Relaxed structures: BaTiO3

In BaTiO3, one Ti atom in 7 was replaced by Mg or Mo. All runs used one cell of 35 atoms, in which the atoms and the lattice relaxed.

BaTiO3 (R3m), relaxed in PBEsol (Quantum ESPRESSO):
{"group": "R3m", "cell": {"a": 5.647, "c": 6.942}, "sites": [["Ba", "3a", 0, 0, 0.0004], ["O", "9b", 0.0047, 0.5023, 0.0143], ["Ti", "3a", 0, 0, 0.4885]]}

Mg substituting for Ti in BaTiO3 (R3m), 1 in 7, spin-polarized, relaxed in r2SCAN (VASP):
{"group": "R3", "cell": {"a": 15.059, "c": 6.979}, "sites": [["Ba", "3a", 0, 0, 0.0063], ["Ba", "9b", 0.0472, 0.2375, 0.6727], ["Ba", "9b", 0.143, 0.7138, 0.0067], ["Mg", "3a", 0, 0, 0.5064], ["O", "9b", 0.025, 0.1244, 0.3303], ["O", "9b", 0.0254, 0.6213, 0.346], ["O", "9b", 0.0708, 0.3588, 0.0001], ["O", "9b", 0.0715, 0.8557, 0.0057], ["O", "9b", 0.1244, 0.0994, 0.6825], ["O", "9b", 0.1666, 0.8333, 0.3397], ["O", "9b", 0.189, 0.4509, 0.6737], ["Ti", "9b", 0.0447, 0.234, 0.1801], ["Ti", "9b", 0.144, 0.7114, 0.4992]]}

Mg substituting for Ti in BaTiO3 (R3m), 1 in 7, spin-polarized, relaxed in PBEsol (Quantum ESPRESSO):
{"group": "R3", "cell": {"a": 14.981, "c": 6.942}, "sites": [["Ba", "3a", 0, 0, 0.0064], ["Ba", "9b", 0.0472, 0.2377, 0.6727], ["Ba", "9b", 0.1429, 0.7139, 0.0066], ["Mg", "3a", 0, 0, 0.5064], ["O", "9b", 0.0251, 0.1245, 0.3301], ["O", "9b", 0.0252, 0.6212, 0.3457], ["O", "9b", 0.0706, 0.3585, 0.0005], ["O", "9b", 0.0716, 0.8556, 0.0057], ["O", "9b", 0.1245, 0.0994, 0.6826], ["O", "9b", 0.1667, 0.8333, 0.3398], ["O", "9b", 0.1889, 0.4507, 0.6737], ["Ti", "9b", 0.0448, 0.2343, 0.1796], ["Ti", "9b", 0.1438, 0.7115, 0.4996]]}

Mo substituting for Ti in BaTiO3 (R3m), 1 in 7, relaxed in r2SCAN (VASP):
{"group": "R3", "cell": {"a": 14.989, "c": 6.943}, "sites": [["Ba", "3a", 0, 0, 0.0065], ["Ba", "9b", 0.0479, 0.2393, 0.6738], ["Ba", "9b", 0.142, 0.7146, 0.0055], ["Mo", "3a", 0, 0, 0.5063], ["O", "9b", 0, 0.5, 0.0064], ["O", "9b", 0.0233, 0.6186, 0.3386], ["O", "9b", 0.0234, 0.1177, 0.3413], ["O", "9b", 0.0713, 0.3566, 0.0075], ["O", "9b", 0.0721, 0.8578, 0.0071], ["O", "9b", 0.1177, 0.0943, 0.6714], ["O", "9b", 0.1911, 0.4524, 0.6724], ["Ti", "9b", 0.0499, 0.2406, 0.169], ["Ti", "9b", 0.1427, 0.7165, 0.5102]]}

Mo substituting for Ti in BaTiO3 (R3m), 1 in 7, relaxed in PBEsol (Quantum ESPRESSO):
{"group": "R3", "cell": {"a": 14.908, "c": 6.906}, "sites": [["Ba", "3a", 0, 0, 0.0064], ["Ba", "9b", 0.0479, 0.2394, 0.6738], ["Ba", "9b", 0.1419, 0.7146, 0.0056], ["Mo", "3a", 0, 0, 0.5064], ["O", "9b", 0.0233, 0.6186, 0.3387], ["O", "9b", 0.0234, 0.1176, 0.3415], ["O", "9b", 0.0714, 0.3567, 0.0072], ["O", "9b", 0.0719, 0.8578, 0.007], ["O", "9b", 0.1176, 0.0942, 0.6712], ["O", "9b", 0.1667, 0.8333, 0.3397], ["O", "9b", 0.1911, 0.4525, 0.6724], ["Ti", "9b", 0.0498, 0.2406, 0.1689], ["Ti", "9b", 0.1426, 0.7165, 0.5105]]}
